Computed properties of NbRu2IrO8 (Imm2)

The starting structure is that of RuO2 (P4_2/mnm), with 1/4 of the Ru replaced by Nb and 1/4 of the Ru replaced by Ir in one ordered arrangement.

Structure relaxed by r2SCAN in our DFT code. Relaxed separately: the machine-learned potential MACE-MPA-0.

Computing times, on virtual CPUs of a shared Intel Xeon (Granite Rapids) server
Method | k-points | One run
r2SCAN (our DFT code) | 7×7×7 | 2.7 min on 2 CPUs
r2SCAN (VASP) | 7×7×7 | not given
r2SCAN+D3(BJ)-ATM (our DFT code) | 7×7×7 | 85 s on 1 CPU
MACE-MPA-0 | n/a | under 1 s on 1 CPU
One run is the wall time to compute the 12-atom cell from scratch, at fixed geometry with those k-points, plus any analysis of its bands, orbitals and charges, which differs between methods.

A machine-learned potential finds that this structure, once disturbed, distorts and gains at least 6 meV per atom. The density of states is a broadened average over interpolated bands, and can be 20% or more from the value at the Fermi level itself. The k-mesh alone can make changes of about 3% in the density of states, so its trend here is hardly resolved.

The crystal is orthorhombic (Imm2). Its primitive cell in extended XYZ format, in Å:
12
Lattice="-3.2278 3.2877 3.0746 3.2278 -3.2877 3.0746 3.2278 3.2877 -3.0746" pbc="T T T"
O 3.228 1.975 -1.575
O 0 1.313 1.5
O 4.467 0 0.004
O 1.988 0 0.004
O 3.228 1.973 1.578
O 0 1.314 4.653
O 1.283 3.288 0.012
O 1.945 0 3.086
Nb 0 0 6.126
Ru 0 3.288 1.518
Ru 0 0 3.062
Ir 3.228 0 1.555

Property | r2SCAN | MACE-MPA-0
Formation energy (eV/atom) | −1.557 | −1.469
Volume per atom (Å³) | 10.88 | 11.34
Bulk modulus (GPa) | n/a | 237
Density of states within 0.4 eV of E_F (states/eV per atom) | 0.46 | n/a

It has no band gap in r2SCAN, and the states at the Fermi level are mainly Ru d and O p.

At 0 K, MACE-MPA-0 finds no imaginary vibration at the zone centre.